Monoclinic VCo5 from first principles

This crystal was modelled from VNi5 (C2/m) by replacing Ni by Co.

The geometry is from r2SCAN (VASP, 500 eV cutoff) under symmetry constraints. Values from the machine-learned potential SevenNet-0 follow a separate relaxation.

Computing times, on virtual CPUs of a shared Intel Xeon server
Method | k-points | One run
r2SCAN (VASP) | 13×13×9 | not given
r2SCAN (GPAW) | 13×13×9 | 28 min on 8 CPUs
SevenNet-0 | n/a | under 1 s on 1 CPU
PBEsol+DMFT (w2dynamics) | 12×12×8 | not given
One run is the wall time to compute the 6-atom cell from scratch, at fixed geometry with those k-points, plus any analysis of its bands, orbitals and charges, which differs between methods. DMFT's k-points and times are for primitive cells, which can have fewer atoms, and one run covers its bands and all the iterations of its loop.

r2SCAN tends to overstate a metal's moments. The spins were started parallel, and another order may lie lower.

The crystal is monoclinic (C2/m). Its primitive cell in JSON:
{"lattice_angstrom": [[3.9832, -1.7655, -0.0001], [3.9832, 1.7655, -0.0001], [-1.6175, 0.0, 4.7551]], "species": ["V", "Co", "Co", "Co", "Co", "Co"], "fractional": [[0.0, 0.0, 0.0], [0.0, 0.0, 0.5], [0.3349, 0.3349, 0.1721], [0.6651, 0.6651, 0.8279], [0.3312, 0.3312, 0.6612], [0.6688, 0.6688, 0.3388]]}

Formation energy (eV/atom): SevenNet-0 gives −0.122
Volume per atom (Å³): SevenNet-0 gives 10.84
Bulk modulus (GPa): SevenNet-0 gives 184

Dynamical mean-field theory (PBEsol+DMFT in w2dynamics; U = 7.3 eV and J = 0.88 eV on Co d; U = 4.9 eV and J = 0.64 eV on V d) describes the paramagnet at 600 K. Such results depend on U and J. The paramagnet is a Fermi liquid. It has a mass enhancement of 1.9 and no large unscreened d moment.

At 0 K, SevenNet-0 finds no imaginary vibration in a supercell of 48 atoms.